Relaxed structures: Cs2SnCl6

Biaxial strain was applied to Cs2SnCl6 in the (001) plane. Positive strain is tensile. The atoms and the rest of the lattice relaxed, so that the only stress is the imposed one.

Cs2SnCl6 (Fm-3m), -1% biaxial strain in the (001) plane, relaxed in PBEsol (Quantum ESPRESSO):
{"group": "I4/mmm", "cell": {"a": 7.24, "c": 10.449}, "sites": [["Cl", "4e", 0, 0, 0.2349], ["Cl", "8h", 0.2391, 0.2391, 0], ["Cs", "4d", 0, 0.5, 0.25], ["Sn", "2a", 0, 0, 0]]}

Cs2SnCl6 (Fm-3m), -2% biaxial strain in the (001) plane, relaxed in PBEsol (Quantum ESPRESSO):
{"group": "I4/mmm", "cell": {"a": 7.167, "c": 10.541}, "sites": [["Cl", "4e", 0, 0, 0.2333], ["Cl", "8h", 0.2412, 0.2412, 0], ["Cs", "4d", 0, 0.5, 0.25], ["Sn", "2a", 0, 0, 0]]}

Cs2SnCl6 (Fm-3m), -3% biaxial strain in the (001) plane, relaxed in PBEsol (Quantum ESPRESSO):
{"group": "I4/mmm", "cell": {"a": 7.094, "c": 10.632}, "sites": [["Cl", "4e", 0, 0, 0.2316], ["Cl", "8h", 0.2433, 0.2433, 0], ["Cs", "4d", 0, 0.5, 0.25], ["Sn", "2a", 0, 0, 0]]}

Cs2SnCl6 (Fm-3m), -3% biaxial strain in the (001) plane, other dimensions held, relaxed in PBEsol (Quantum ESPRESSO):
{"group": "I4/mmm", "cell": {"a": 7.094, "c": 10.343}, "sites": [["Cl", "4e", 0, 0, 0.2372], ["Cl", "8h", 0.2434, 0.2434, 0], ["Cs", "4d", 0, 0.5, 0.25], ["Sn", "2a", 0, 0, 0]]}
